Relaxed structures: Ba3MgAg2

One point defect at a time was put into Ba3MgAg2: Ag-on-Mg antisite; Ag vacancy. The perfect cell has 24 atoms. Its lattice was held, and the atoms relaxed.

A neutral Ag-on-Mg antisite in Ba3MgAg2 (P4/mmm), 24-atom cell, relaxed in r2SCAN:
{"group": "I4/mmm", "cell": {"a": 8.254, "c": 25.799}, "sites": [["Ag", "2a", 0, 0, 0], ["Ag", "4e", 0, 0, 0.1722], ["Ag", "4e", 0, 0, 0.3327], ["Ag", "8g", 0, 0.5, 0.1677], ["Ba", "8f", 0.25, 0.25, 0.25], ["Ba", "16m", 0.2455, 0.2455, 0.0909], ["Mg", "2b", 0, 0, 0.5], ["Mg", "4c", 0, 0.5, 0]]}

A neutral Ag-on-Mg antisite in Ba3MgAg2 (P4/mmm), 24-atom cell, relaxed in PBEsol:
{"group": "I4/mmm", "cell": {"a": 8.091, "c": 25.191}, "sites": [["Ag", "2a", 0, 0, 0], ["Ag", "4e", 0, 0, 0.1722], ["Ag", "4e", 0, 0, 0.3332], ["Ag", "8g", 0, 0.5, 0.1676], ["Ba", "8f", 0.25, 0.25, 0.25], ["Ba", "16m", 0.2447, 0.2447, 0.0915], ["Mg", "2b", 0, 0, 0.5], ["Mg", "4c", 0, 0.5, 0]]}

A neutral Ag-on-Mg antisite in Ba3MgAg2 (P4/mmm), 24-atom cell, relaxed in r2SCAN+SOC:
{"group": "I4/mmm", "cell": {"a": 8.251, "c": 25.782}, "sites": [["Ag", "2a", 0, 0, 0], ["Ag", "4e", 0, 0, 0.1723], ["Ag", "4e", 0, 0, 0.3327], ["Ag", "8g", 0, 0.5, 0.1678], ["Ba", "8f", 0.25, 0.25, 0.25], ["Ba", "16m", 0.2454, 0.2454, 0.0909], ["Mg", "2b", 0, 0, 0.5], ["Mg", "4c", 0, 0.5, 0]]}

A neutral Ag vacancy in Ba3MgAg2 (P4/mmm), 24-atom cell, relaxed in r2SCAN:
{"group": "I4mm", "cell": {"a": 8.254, "c": 25.799}, "sites": [["Ag", "2a", 0, 0, 0.1691], ["Ag", "2a", 0, 0, 0.331], ["Ag", "2a", 0, 0, 0.6715], ["Ag", "4b", 0, 0.5, 0.1698], ["Ag", "4b", 0, 0.5, 0.3302], ["Ba", "8c", 0.2461, 0.2461, 0.249], ["Ba", "8c", 0.2476, 0.2476, 0.4069], ["Ba", "8c", 0.2492, 0.2492, 0.594], ["Mg", "2a", 0, 0, 0.001], ["Mg", "2a", 0, 0, 0.4988], ["Mg", "4b", 0, 0.5, 0.4996]]}

A neutral Ag vacancy in Ba3MgAg2 (P4/mmm), 24-atom cell, relaxed in PBEsol:
{"group": "I4mm", "cell": {"a": 8.091, "c": 25.191}, "sites": [["Ag", "2a", 0, 0, 0.1691], ["Ag", "2a", 0, 0, 0.3312], ["Ag", "2a", 0, 0, 0.6711], ["Ag", "4b", 0, 0.5, 0.1698], ["Ag", "4b", 0, 0.5, 0.3302], ["Ba", "8c", 0.2462, 0.2462, 0.2491], ["Ba", "8c", 0.2476, 0.2476, 0.4061], ["Ba", "8c", 0.249, 0.249, 0.5946], ["Mg", "2a", 0, 0, 0.0011], ["Mg", "2a", 0, 0, 0.4986], ["Mg", "4b", 0, 0.5, 0.4997]]}

A neutral Ag vacancy in Ba3MgAg2 (P4/mmm), 24-atom cell, relaxed in r2SCAN+SOC:
{"group": "I4mm", "cell": {"a": 8.251, "c": 25.782}, "sites": [["Ag", "2a", 0, 0, 0.1692], ["Ag", "2a", 0, 0, 0.3309], ["Ag", "2a", 0, 0, 0.6714], ["Ag", "4b", 0, 0.5, 0.1698], ["Ag", "4b", 0, 0.5, 0.3301], ["Ba", "8c", 0.2462, 0.2462, 0.249], ["Ba", "8c", 0.2475, 0.2475, 0.4069], ["Ba", "8c", 0.2493, 0.2493, 0.594], ["Mg", "2a", 0, 0, 0.0009], ["Mg", "2a", 0, 0, 0.4989], ["Mg", "4b", 0, 0.5, 0.4996]]}
